TaMoC2 (Imm2)

This crystal was derived from TaMoP2 (Imm2; itself made from MoP by substitution) by replacing P by C.

How was it computed?
PBEsol: plane-wave DFT, gave the structure
PET-MAD-S 1.6: machine-learned potential, relaxed for itself

Computing times, on virtual CPUs of a shared Intel Xeon (Granite Rapids) server
Method | k-points | One run
PBEsol | 12×12×12 | 71 s on 1 CPU
r2SCAN | 12×12×12 | 87 s on 1 CPU
PET-MAD-S 1.6 | n/a | under 1 s on 1 CPU
One run is the wall time to compute the 4-atom cell from scratch, at fixed geometry with those k-points, plus any analysis of its bands, orbitals and charges, which differs between methods.

The formation energy's elemental references include diamond-cubic C. The plasma energy is the unscreened one, from the bands' slopes on the Fermi surface, which was sampled on a fine grid of its own, and not on the k-mesh. It is not the plasmon's energy, which is shifted by transitions between bands. Among metals that have been measured, Drude fits to optical data mostly come within 10% of such values for simple and noble metals. They are up to about 40% lower for transition metals and their compounds, and lower still for strongly correlated ones. The mean over directions is a root mean square. Spin-orbit coupling can matter with Ta: in tests on metals with 5d elements, it lowered the plasma energy by 5% typically and 17% at most. The resistivity is only the part that phonons cause in a perfect, ordered crystal, by the Boltzmann equation with harmonic phonons and no thermal expansion. In tests, half of 39 compounds measured 1.2 to 2 times PBEsol's, in part from their defects. A third measured more, carbides often several times as much, and a few somewhat less. Spin-orbit coupling is left out, and can matter with Ta: in tests with Ta, W, Re, Ir and Pt, leaving it out put the resistivity 4 to 36% low. The mean over directions is the inverse of the mean conductivity, and is near a polycrystal's value.

Where are the atoms?
The crystal is orthorhombic (Imm2). Its primitive cell in JSON:
{"lattice_angstrom": [[-1.4713, 2.8434, 2.5637], [1.4713, -2.8434, 2.5637], [1.4713, 2.8434, -2.5637]], "species": ["C", "C", "Mo", "Ta"], "fractional": [[0.4082, 0.6661, 0.7422], [0.9239, 0.6661, 0.2578], [0.003, 0.003, 0.0], [0.4982, 0.9982, 0.5]]}

What is known of its stability?
At 0 K, PBEsol finds no imaginary vibration in a supercell of 108 atoms.

What does the calculation predict?
Formation energy (eV/atom): PBEsol gives −0.246, PET-MAD-S 1.6 gives −0.301
Volume per atom (Å³): PBEsol gives 10.72, PET-MAD-S 1.6 gives 11.00
Resistivity from phonons at 300 K (mean over directions), in μΩ cm: PBEsol gives 30.0
Drude plasma energy (mean over directions), in eV: PBEsol gives 4.55

It has no band gap in PBEsol, and the states at the Fermi level are mainly Ta d and Mo d.